Relaxed structures: Mn2Fe2Co

Films of Mn2Fe2Co with (100) faces were cut to different thicknesses. Each has the bulk's composition, and bare surfaces. Indices refer to the conventional cell of the ordered crystal (C2/m). The in-plane lattice was held at the bulk's, and all atoms relaxed.

The (100) surface of Mn2Fe2Co (C2/m), 5.7 Å film, spin-polarized, relaxed in PBEsol:
5
Lattice="3.8908 0 0 0 2.3993 0 0 0 17.6715" pbc="T T F"
Mn 0 2.262 6.52
Fe 1.945 0.902 7.668
Co 0 1.688 8.836
Fe 1.945 0.074 10.003
Mn 0 1.114 11.152

The (100) surface of Mn2Fe2Co (C2/m), 11.5 Å film, spin-polarized, relaxed in PBEsol:
10
Lattice="3.8908 0 0 0 2.3993 0 0 0 23.4153" pbc="T T F"
Mn 0 2.263 6.573
Fe 1.945 0.883 7.686
Co 0 1.657 8.866
Fe 1.945 0.102 9.979
Mn 0 0.896 11.184
Mn 1.945 1.768 12.231
Fe 0 0.163 13.436
Co 1.945 1.007 14.55
Fe 0 1.781 15.729
Mn 1.945 0.401 16.842

The (100) surface of Mn2Fe2Co (C2/m), 17.2 Å film, spin-polarized, relaxed in PBEsol:
15
Lattice="3.8908 0 0 0 2.3993 0 0 0 29.159" pbc="T T F"
Mn 0 2.266 6.57
Fe 1.945 0.884 7.683
Co 0 1.66 8.859
Fe 1.945 0.102 9.976
Mn 0 0.892 11.176
Mn 1.945 1.757 12.24
Fe 0 0.155 13.437
Co 1.945 0.976 14.58
Fe 0 1.797 15.722
Mn 1.945 0.196 16.919
Mn 0 1.061 17.983
Fe 1.945 1.85 19.183
Co 0 0.292 20.3
Fe 1.945 1.068 21.476
Mn 0 2.086 22.589
